Relaxed structures from a DFT study of Ce on C's site in C (Fd-3m)

They can include metastable forms and reference structures, such as a clean host or a free molecule. Learned potentials proposed many of the starting structures, and made any amorphous part.

A periodic cell (C127Ce, charge -1, net moment 1 μB), relaxed in DD-RSH-CAM:
128
Lattice="7.1195 -7.1195 0 7.1195 0 7.1195 0 -7.1195 7.1195" pbc="T T T"
C 4.859 -3.968 1.327
C 3.15 -2.258 1.325
C 6.395 -5.497 1.619
C 1.614 -0.705 1.591
C 3.988 -4.889 2.228
C 2.23 -3.128 2.227
C 7.612 -8.503 2.271
C 5.728 -6.632 2.278
C 6.687 -7.553 3.118
C 8.45 -5.79 3.118
C 3.113 -4.008 3.11
C 6.682 -3.968 3.15
C 1.331 -2.257 3.145
C 4.899 -2.222 3.109
C 3.15 -0.438 3.146
C 4.859 -5.791 3.15
C 7.568 -10.235 4.002
C 5.788 -8.451 4.001
C 9.349 -8.459 4.016
C 4.003 -6.671 4.002
C 7.565 -6.672 4.01
C 2.23 -4.891 3.989
C 5.779 -4.889 4.018
C 4.004 -3.115 4.002
C 6.678 -9.345 4.892
C 4.897 -7.563 4.892
C 8.458 -7.565 4.897
C 3.15 -5.793 4.86
C 6.675 -5.783 4.898
C 10.235 -5.786 4.893
C 1.331 -3.973 4.86
C 4.899 -4.008 4.896
C 8.455 -4.005 4.893
C 6.682 -2.262 4.855
C 3.113 -2.223 4.895
C 4.859 -0.44 4.855
C 7.612 -11.966 5.734
C 2.276 -6.638 5.733
C 5.788 -10.236 5.786
C 9.349 -10.221 5.778
C 4.006 -8.454 5.784
C 7.565 -8.453 5.784
C 11.107 -8.46 5.776
C 5.786 -6.675 5.784
C 9.342 -6.674 5.784
C 4.018 -4.89 5.778
C 7.564 -4.896 5.784
C 5.779 -3.13 5.776
C 1.614 -5.525 6.414
C 6.394 -0.733 6.385
C 6.686 -11.119 6.683
C 4.897 -9.345 6.674
C 8.458 -9.34 6.672
C 3.124 -7.559 6.678
C 6.677 -7.565 6.673
C 10.23 -7.566 6.671
C 4.901 -5.784 6.671
C 8.456 -5.785 6.673
C 12.01 -5.795 6.682
C 3.151 -3.972 6.68
C 6.675 -4.01 6.67
C 10.235 -4.005 6.673
C 4.859 -2.263 6.678
C 8.45 -2.23 6.678
C 9.396 -11.965 7.527
C 12.848 -8.51 7.521
Ce 7.507 -13.793 7.563
C 5.728 -11.959 7.604
C 4.003 -10.235 7.567
C 7.565 -10.227 7.565
C 11.123 -10.234 7.558
C 2.276 -8.504 7.598
C 5.786 -8.453 7.562
C 9.342 -8.453 7.562
C 4.012 -6.675 7.562
C 7.564 -6.675 7.562
C 11.116 -6.675 7.562
C 5.786 -4.897 7.562
C 9.342 -4.897 7.562
C 7.565 -3.123 7.56
C 8.45 -11.119 8.447
C 12.01 -7.555 8.442
C 3.124 -5.79 8.447
C 6.686 -2.231 8.441
C 6.675 -9.339 8.454
C 10.235 -9.344 8.451
C 4.901 -7.566 8.453
C 8.456 -7.565 8.452
C 6.677 -5.785 8.452
C 10.23 -5.783 8.454
C 4.897 -4.005 8.45
C 8.458 -4.01 8.453
C 11.125 -12.015 9.34
C 5.779 -10.22 9.348
C 9.342 -10.233 9.341
C 12.907 -10.233 9.339
C 4.018 -8.459 9.347
C 7.564 -8.453 9.341
C 11.123 -8.452 9.339
C 5.786 -6.675 9.34
C 9.342 -6.675 9.34
C 7.565 -4.897 9.34
C 9.396 -13.831 9.392
C 7.532 -11.963 9.394
C 10.235 -11.125 10.231
C 8.455 -9.344 10.231
C 12.019 -9.341 10.229
C 6.675 -7.567 10.226
C 10.235 -7.564 10.232
C 4.897 -5.786 10.232
C 8.458 -5.785 10.227
C 6.678 -4.005 10.232
C 11.123 -13.798 11.122
C 9.342 -12.015 11.123
C 12.907 -12.018 11.123
C 7.559 -10.234 11.122
C 11.126 -10.235 11.122
C 5.779 -8.461 11.107
C 9.341 -8.454 11.121
C 7.565 -6.677 11.114
C 12.019 -11.128 12.015
C 10.235 -9.344 12.013
C 8.45 -7.559 12.007
C 6.686 -5.796 12.006
C 12.847 -13.837 12.846
C 11.123 -12.017 12.905
C 9.342 -10.236 12.903
C 7.531 -8.506 12.85

A periodic cell (C127Ce, charge -2, net moment 2 μB), relaxed in DD-RSH-CAM:
128
Lattice="7.1195 -7.1195 0 7.1195 0 7.1195 0 -7.1195 7.1195" pbc="T T T"
C 4.861 -3.968 1.327
C 3.151 -2.259 1.325
C 6.402 -5.504 1.614
C 1.609 -0.707 1.595
C 3.989 -4.888 2.228
C 2.23 -3.129 2.226
C 7.61 -8.507 2.273
C 5.728 -6.636 2.273
C 6.687 -7.555 3.114
C 4.86 -5.793 3.149
C 8.45 -5.793 3.114
C 3.113 -4.008 3.11
C 6.685 -3.968 3.148
C 1.329 -2.26 3.147
C 4.9 -2.223 3.11
C 3.152 -0.436 3.146
C 7.568 -10.235 4.003
C 5.785 -8.454 4.002
C 9.348 -8.458 4.017
C 4.003 -6.671 4.002
C 7.565 -6.673 4.005
C 2.228 -4.892 3.987
C 5.779 -4.89 4.016
C 4.005 -3.115 4.002
C 6.677 -9.345 4.893
C 4.896 -7.565 4.89
C 8.457 -7.566 4.896
C 3.152 -5.794 4.859
C 6.676 -5.784 4.896
C 10.236 -5.786 4.893
C 1.329 -3.972 4.86
C 4.899 -4.008 4.895
C 8.456 -4.004 4.891
C 6.685 -2.262 4.857
C 3.114 -2.223 4.895
C 4.861 -0.438 4.857
C 7.611 -11.963 5.734
C 2.274 -6.639 5.731
C 5.787 -10.236 5.788
C 9.349 -10.22 5.779
C 4.005 -8.454 5.784
C 7.564 -8.454 5.784
C 11.108 -8.461 5.777
C 5.784 -6.675 5.783
C 9.343 -6.675 5.784
C 4.017 -4.891 5.778
C 7.565 -4.896 5.783
C 5.778 -3.129 5.777
C 1.615 -5.521 6.407
C 6.401 -0.728 6.392
C 6.689 -11.12 6.684
C 4.896 -9.347 6.672
C 8.457 -9.339 6.672
C 3.12 -7.556 6.677
C 6.675 -7.565 6.673
C 10.23 -7.565 6.671
C 4.9 -5.785 6.67
C 8.455 -5.785 6.671
C 12.012 -5.796 6.682
C 3.151 -3.97 6.679
C 6.675 -4.01 6.67
C 10.236 -4.004 6.674
C 4.859 -2.263 6.677
C 8.45 -2.229 6.676
C 9.392 -11.962 7.526
C 12.849 -8.506 7.522
Ce 7.524 -13.788 7.553
C 5.733 -11.962 7.605
C 4.003 -10.235 7.568
C 7.565 -10.227 7.565
C 11.121 -10.234 7.558
C 2.275 -8.503 7.601
C 5.785 -8.453 7.562
C 9.342 -8.453 7.563
C 4.007 -6.674 7.561
C 7.564 -6.675 7.562
C 11.116 -6.675 7.563
C 5.786 -4.897 7.562
C 9.342 -4.897 7.562
C 7.564 -3.12 7.56
C 8.451 -11.117 8.449
C 12.011 -7.555 8.444
C 3.12 -5.792 8.445
C 6.686 -2.228 8.442
C 6.676 -9.339 8.454
C 10.236 -9.344 8.452
C 4.9 -7.564 8.454
C 8.455 -7.565 8.454
C 6.676 -5.785 8.452
C 10.23 -5.784 8.454
C 4.896 -4.003 8.452
C 8.455 -4.01 8.453
C 11.125 -12.015 9.34
C 5.779 -10.22 9.348
C 9.341 -10.23 9.34
C 12.905 -10.234 9.339
C 4.018 -8.459 9.347
C 7.564 -8.453 9.341
C 11.122 -8.453 9.339
C 5.784 -6.675 9.341
C 9.342 -6.675 9.341
C 7.564 -4.897 9.341
C 9.396 -13.833 9.391
C 7.533 -11.961 9.39
C 10.234 -11.125 10.23
C 8.456 -9.344 10.233
C 12.017 -9.342 10.23
C 6.676 -7.566 10.229
C 10.236 -7.565 10.231
C 4.897 -5.784 10.234
C 8.458 -5.785 10.229
C 6.676 -4.006 10.233
C 11.124 -13.799 11.123
C 9.342 -12.015 11.123
C 12.906 -12.017 11.124
C 7.559 -10.234 11.122
C 11.125 -10.236 11.123
C 5.779 -8.46 11.108
C 9.342 -8.455 11.118
C 7.566 -6.678 11.118
C 12.019 -11.128 12.015
C 10.234 -9.343 12.013
C 8.45 -7.559 12.008
C 6.69 -5.798 12.011
C 12.848 -13.835 12.851
C 11.122 -12.016 12.906
C 9.342 -10.235 12.905
C 7.533 -8.505 12.851

A periodic cell (C127Ce, charge -4, net moment 2 μB), relaxed in DD-RSH-CAM:
128
Lattice="7.1195 -7.1195 0 7.1195 0 7.1195 0 -7.1195 7.1195" pbc="T T T"
C 4.862 -3.968 1.325
C 3.152 -2.261 1.322
C 6.406 -5.517 1.605
C 1.612 -0.716 1.608
C 3.989 -4.892 2.228
C 2.227 -3.13 2.228
C 7.611 -8.511 2.28
C 5.73 -6.633 2.272
C 6.693 -7.553 3.114
C 8.449 -5.793 3.116
C 3.115 -4.004 3.113
C 6.688 -3.971 3.149
C 1.332 -2.265 3.149
C 4.899 -2.223 3.108
C 4.858 -5.794 3.15
C 3.155 -0.433 3.154
C 7.567 -10.235 4.002
C 5.784 -8.452 4.002
C 9.349 -8.457 4.02
C 4.002 -6.669 4.001
C 7.566 -6.675 4.005
C 2.229 -4.893 3.985
C 5.778 -4.891 4.017
C 4.001 -3.115 4.002
C 6.676 -9.347 4.891
C 4.894 -7.567 4.891
C 8.459 -7.564 4.898
C 3.155 -5.797 4.851
C 6.675 -5.785 4.897
C 10.238 -5.783 4.893
C 1.332 -3.965 4.856
C 4.899 -4.008 4.897
C 8.458 -4.006 4.89
C 6.688 -2.259 4.856
C 3.115 -2.226 4.892
C 4.858 -0.436 4.855
C 7.611 -11.958 5.726
C 2.273 -6.635 5.725
C 5.784 -10.235 5.783
C 9.346 -10.22 5.777
C 4.002 -8.456 5.78
C 7.564 -8.45 5.786
C 11.109 -8.457 5.777
C 5.781 -6.676 5.782
C 9.342 -6.676 5.783
C 4.017 -4.89 5.777
C 7.563 -4.894 5.782
C 5.777 -3.13 5.778
C 1.612 -5.514 6.396
C 6.406 -0.713 6.4
C 6.691 -11.125 6.683
C 4.893 -9.346 6.67
C 8.457 -9.338 6.672
C 3.112 -7.554 6.683
C 6.676 -7.566 6.672
C 10.233 -7.566 6.67
C 4.897 -5.786 6.672
C 8.457 -5.782 6.673
C 12.017 -5.795 6.683
C 3.152 -3.969 6.683
C 6.675 -4.01 6.671
C 10.236 -4.007 6.67
C 4.862 -2.262 6.68
C 8.45 -2.227 6.68
C 9.389 -11.961 7.524
C 12.851 -8.501 7.521
Ce 7.561 -13.794 7.562
C 5.732 -11.969 7.603
C 4.002 -10.236 7.568
C 7.566 -10.233 7.564
C 11.121 -10.233 7.557
C 2.27 -8.508 7.6
C 5.781 -8.454 7.562
C 9.341 -8.451 7.563
C 3.996 -6.675 7.562
C 7.563 -6.675 7.562
C 11.12 -6.675 7.562
C 5.781 -4.895 7.562
C 9.341 -4.898 7.561
C 7.566 -3.116 7.56
C 8.45 -11.123 8.444
C 12.017 -7.554 8.441
C 3.112 -5.796 8.441
C 6.691 -2.224 8.441
C 6.675 -9.339 8.453
C 10.237 -9.342 8.454
C 4.897 -7.564 8.453
C 8.457 -7.568 8.452
C 6.676 -5.784 8.453
C 10.233 -5.784 8.454
C 4.893 -4.004 8.454
C 8.457 -4.011 8.452
C 11.122 -12.013 9.344
C 5.777 -10.22 9.346
C 9.341 -10.232 9.342
C 12.903 -10.234 9.341
C 4.017 -8.46 9.347
C 7.563 -8.455 9.342
C 11.118 -8.453 9.34
C 5.781 -6.674 9.342
C 9.342 -6.674 9.341
C 7.564 -4.899 9.338
C 9.393 -13.835 9.399
C 7.533 -11.967 9.393
C 10.236 -11.125 10.233
C 8.458 -9.344 10.234
C 12.017 -9.343 10.232
C 6.675 -7.565 10.228
C 10.238 -7.566 10.231
C 4.894 -5.783 10.233
C 8.459 -5.785 10.226
C 6.676 -4.003 10.233
C 11.121 -13.8 11.123
C 9.341 -12.013 11.126
C 12.903 -12.017 11.122
C 7.559 -10.234 11.122
C 11.124 -10.235 11.122
C 5.778 -8.459 11.108
C 9.341 -8.456 11.118
C 7.566 -6.675 11.12
C 12.017 -11.126 12.012
C 10.236 -9.344 12.011
C 8.449 -7.556 12.008
C 6.693 -5.797 12.011
C 12.849 -13.836 12.853
C 11.118 -12.016 12.904
C 9.341 -10.238 12.902
C 7.533 -8.502 12.851
